Relaxed structures: HfVSe4

Biaxial strain was applied to HfVSe4 in the (001) plane. Positive strain is tensile. Indices refer to the conventional cell of the ordered crystal (Pc). The atoms and the rest of the lattice relaxed, so that the only stress is the imposed one.

HfVSe4 (Pc), -0.75% biaxial strain in the (001) plane, spin-polarized, relaxed in PBEsol (VASP):
{"group": "Pc", "cell": {"a": 6.216, "b": 6.205, "c": 6.655, "beta": 95.23}, "sites": [["Hf", "2a", 0.3052, 0.2068, 0.6881], ["Se", "2a", 0.0589, 0.0454, 0.3667], ["Se", "2a", 0.4063, 0.4396, 0.3794], ["Se", "2a", 0.5749, 0.0677, 0.0256], ["Se", "2a", 0.9062, 0.4358, 0.6683], ["V", "2a", 0.7485, 0.2678, 0.3718]]}

HfVSe4 (Pc), +0.75% biaxial strain in the (001) plane, spin-polarized, relaxed in PBEsol (VASP):
{"group": "Pc", "cell": {"a": 6.31, "b": 6.299, "c": 6.558, "beta": 95.13}, "sites": [["Hf", "2a", 0.3025, 0.207, 0.6891], ["Se", "2a", 0.0591, 0.0532, 0.3613], ["Se", "2a", 0.4109, 0.4412, 0.3804], ["Se", "2a", 0.5719, 0.0643, 0.0247], ["Se", "2a", 0.9074, 0.4319, 0.6727], ["V", "2a", 0.7482, 0.2679, 0.3718]]}

HfVSe4 (Pc), +1.5% biaxial strain in the (001) plane, spin-polarized, relaxed in PBEsol (VASP):
{"group": "Pc", "cell": {"a": 6.357, "b": 6.346, "c": 6.512, "beta": 95.11}, "sites": [["Hf", "2a", 0.3013, 0.2072, 0.6894], ["Se", "2a", 0.0589, 0.0557, 0.3594], ["Se", "2a", 0.4131, 0.4417, 0.3808], ["Se", "2a", 0.5704, 0.0627, 0.0244], ["Se", "2a", 0.9082, 0.4306, 0.6744], ["V", "2a", 0.7482, 0.2679, 0.3717]]}

HfVSe4 (Pc), +1.5% biaxial strain in the (001) plane, other dimensions held, spin-polarized, relaxed in PBEsol (VASP):
{"group": "Pc", "cell": {"a": 6.357, "b": 6.346, "c": 6.607, "beta": 95.25}, "sites": [["Hf", "2a", 0.3011, 0.2073, 0.689], ["Se", "2a", 0.0594, 0.0533, 0.3622], ["Se", "2a", 0.4129, 0.4421, 0.3818], ["Se", "2a", 0.5697, 0.0609, 0.0246], ["Se", "2a", 0.9082, 0.4325, 0.6704], ["V", "2a", 0.7487, 0.2685, 0.3719]]}
